Hexagonal Nb4C2SiSn from first principles

Nb4C2SiSn was modelled from Hf4C2SiSn (P-6m2) by replacing Hf by Nb.

Structure relaxed by r2SCAN in our DFT code. Relaxed separately: PBEsol (our DFT code).

Computing times, on virtual CPUs of a shared AMD EPYC server
Method | k-points | One run
r2SCAN (our DFT code) | 14×14×3 | 56 s on 1 CPU
PBEsol (our DFT code) | 14×14×3 | 30 s on 1 CPU
MS2 (GPAW) | 14×14×3 | not given
r2SCAN-L (VASP) | 14×14×3 | not given
HSE06 (our DFT code) | 11×11×3 | 70 s on 6 CPUs
One run is the wall time to compute the 8-atom cell from scratch, at fixed geometry with those k-points, plus any analysis of its bands, orbitals and charges, which differs between methods.

The formation energy's elemental references include diamond-cubic C. The resistivity is only the part that phonons cause in a perfect, ordered crystal, by the Boltzmann equation with harmonic phonons and no thermal expansion. In tests, half of 74 compounds measured 1.1 to 2 times r2SCAN's value, or 1.2 to 2.1 times PBEsol's, in part from their defects. A quarter measured more, carbides often several times as much, and a few about a third less than was computed. The mean over directions is the inverse of the mean conductivity, and is near a polycrystal's value.

The crystal is hexagonal (P-6m2). Its primitive cell in POSCAR format:
Nb4C2SiSn
1.0
3.2458 0 0
-1.6229 2.8109 0
0 0 13.0649
C Si Sn Nb
2 1 1 4
Direct
0.6667 0.3333 0.2647
0.6667 0.3333 0.7353
0.3333 0.6667 0.5
0 0 0
0 0 0.3564
0 0 0.6436
0.3333 0.6667 0.177
0.3333 0.6667 0.823

At 0 K, r2SCAN finds no imaginary vibration in a supercell of 400 atoms.

Property | r2SCAN | PBEsol
Formation energy (eV/atom) | −0.574 | −0.593
Volume per atom (Å³) | 14.90 | 14.57
Resistivity from phonons at 300 K (mean over directions), in μΩ cm | 36.5 | 24.3
Bulk modulus (GPa) | n/a | 196

It has no band gap in r2SCAN, and the states at the Fermi level are mainly Nb d. It has none in HSE06 either.